Relaxed structures: CaAgCoAs2

In CaAgCoAs2, one Co atom in 6 was replaced by Ni, Pd or Au. All runs used one cell of 30 atoms, in which the atoms and the lattice relaxed.

Ni substituting for Co in CaAgCoAs2 (I-4m2), 1 in 6, spin-polarized, relaxed in PBE:
{"group": "C222", "cell": {"a": 5.913, "b": 17.814, "c": 10.909}, "sites": [["Ag", "2b", 0, 0.5, 0], ["Ag", "2d", 0, 0, 0.5], ["Ag", "4g", 0, 0.1659, 0], ["Ag", "4h", 0, 0.3321, 0.5], ["As", "4k", 0.25, 0.25, 0.6328], ["As", "4k", 0.25, 0.25, 0.871], ["As", "8l", 0.2474, 0.4161, 0.1324], ["As", "8l", 0.2484, 0.4167, 0.3703], ["Ca", "4k", 0.25, 0.25, 0.2489], ["Ca", "8l", 0.249, 0.0829, 0.7506], ["Co", "2c", 0, 0.5, 0.5], ["Co", "4g", 0, 0.3344, 0], ["Co", "4h", 0, 0.1665, 0.5], ["Ni", "2a", 0, 0, 0]]}

Pd substituting for Co in CaAgCoAs2 (I-4m2), 1 in 6, spin-polarized, relaxed in PBE:
{"group": "C222", "cell": {"a": 5.941, "b": 17.975, "c": 10.863}, "sites": [["Ag", "2b", 0, 0.5, 0], ["Ag", "2d", 0, 0, 0.5], ["Ag", "4g", 0, 0.1615, 0], ["Ag", "4h", 0, 0.3283, 0.5], ["As", "4k", 0.25, 0.25, 0.6382], ["As", "4k", 0.25, 0.25, 0.8774], ["As", "8l", 0.2266, 0.4106, 0.1379], ["As", "8l", 0.2443, 0.4166, 0.3747], ["Ca", "4k", 0.25, 0.25, 0.2498], ["Ca", "8l", 0.2426, 0.0822, 0.7491], ["Co", "2c", 0, 0.5, 0.5], ["Co", "4g", 0, 0.3306, 0], ["Co", "4h", 0, 0.1653, 0.5], ["Pd", "2a", 0, 0, 0]]}
